Relaxed structures: WMoS2Se2

In WMoS2Se2, a fraction x of the Mo atoms was replaced by Hf. Every composition used one cell of 12 atoms with 2 of these sites, and the atoms and the lattice relaxed.

WMoS2Se2 (Pm), relaxed in r2SCAN+D3(BJ) (VASP):
{"group": "Pm", "cell": {"a": 6.63, "b": 3.236, "c": 11.204, "beta": 106.8}, "sites": [["Mo", "1a", 0.9941, 0, 0.1664], ["Mo", "1a", 0.9957, 0, 0.6669], ["S", "1a", 0.2346, 0, 0.8736], ["S", "1a", 0.7491, 0, 0.7883], ["S", "1a", 0.759, 0, 0.2954], ["S", "1b", 0.7575, 0.5, 0.5416], ["Se", "1a", 0.2654, 0, 0.3786], ["Se", "1b", 0.2564, 0.5, 0.1243], ["Se", "1b", 0.2652, 0.5, 0.6317], ["Se", "1b", 0.7286, 0.5, 0.0361], ["W", "1b", 0.9911, 0.5, 0.9113], ["W", "1b", 0.9991, 0.5, 0.4185]]}

WMoS2Se2 (Pm), relaxed in PBE+D3(BJ) (GPAW):
{"group": "Pm", "cell": {"a": 6.47, "b": 3.217, "c": 11.113, "beta": 106.72}, "sites": [["Mo", "1a", 0.3284, 0, 0.3332], ["Mo", "1a", 0.8274, 0, 0.8337], ["S", "1a", 0.369, 0, 0.1253], ["S", "1a", 0.4563, 0, 0.7066], ["S", "1a", 0.9539, 0, 0.2128], ["S", "1b", 0.2081, 0.5, 0.4595], ["Se", "1a", 0.8946, 0, 0.6201], ["Se", "1b", 0.1396, 0.5, 0.8734], ["Se", "1b", 0.6411, 0.5, 0.367], ["Se", "1b", 0.6848, 0.5, 0.9655], ["W", "1b", 0.0802, 0.5, 0.0885], ["W", "1b", 0.5798, 0.5, 0.5818]]}

WHfS2Se2 (Pm), relaxed in PBE+D3(BJ) (GPAW):
{"group": "Pm", "cell": {"a": 6.433, "b": 3.351, "c": 11.578, "beta": 103.84}, "sites": [["Hf", "1a", 0.3277, 0, 0.3373], ["Hf", "1a", 0.8272, 0, 0.8371], ["S", "1a", 0.3613, 0, 0.12], ["S", "1a", 0.4536, 0, 0.699], ["S", "1a", 0.9466, 0, 0.204], ["S", "1b", 0.207, 0.5, 0.467], ["Se", "1a", 0.8885, 0, 0.6144], ["Se", "1b", 0.1532, 0.5, 0.8777], ["Se", "1b", 0.6546, 0.5, 0.3701], ["Se", "1b", 0.6825, 0.5, 0.9732], ["W", "1b", 0.0807, 0.5, 0.0879], ["W", "1b", 0.5803, 0.5, 0.5797]]}
